Crystal record: Ti2MoCN2 (Imm2)

This crystal was built from Ti2HfCN2 (Imm2; itself made from TiN by substitution) by replacing Hf by Mo.

Method
PBEsol: plane-wave DFT (Quantum ESPRESSO), gave the structure
PET-MAD-S 1.6: machine-learned potential, relaxed for itself

Computing times, on virtual CPUs of a shared server
Method | k-points | One run
PBEsol (Quantum ESPRESSO) | 11×11×11 | 2.5 min on 8 CPUs
r2SCAN (VASP) | 11×11×11 | not given
PET-MAD-S 1.6 | n/a | under 1 s on 1 CPU
One run is the wall time to compute the 6-atom cell from scratch, at fixed geometry with those k-points, plus any analysis of its bands, orbitals and charges, which differs between methods.

The density of states is a broadened average over interpolated bands, and can be 20% or more from the value at the Fermi level itself. The formation energy's elemental references include diamond-cubic C.

Structure
The crystal is orthorhombic (Imm2). Its primitive cell in extended XYZ format, in Å:
6
Lattice="3.0071 0 0 0 4.243 0 -1.5035 -2.1215 4.5356" pbc="T T T"
C 0 2.122 2.973
N 0 2.122 0.014
N 1.504 0 1.575
Ti 0 0 3.057
Ti 1.504 2.122 1.549
Mo 1.504 2.122 4.438

Properties
Formation energy (eV/atom): PBEsol gives −1.220, PET-MAD-S 1.6 gives −1.235
Volume per atom (Å³): PBEsol gives 9.64, PET-MAD-S 1.6 gives 9.88
Bulk modulus (GPa): PET-MAD-S 1.6 gives 266
Density of states at E_F (states/eV per atom): PBEsol gives 0.41

It has no band gap in PBEsol, and the states at the Fermi level are mainly Ti d and Mo d.

Stability
At 0 K, PET-MAD-S 1.6 finds it unstable, with imaginary vibration in a supercell of 48 atoms (down to 175i cm⁻¹).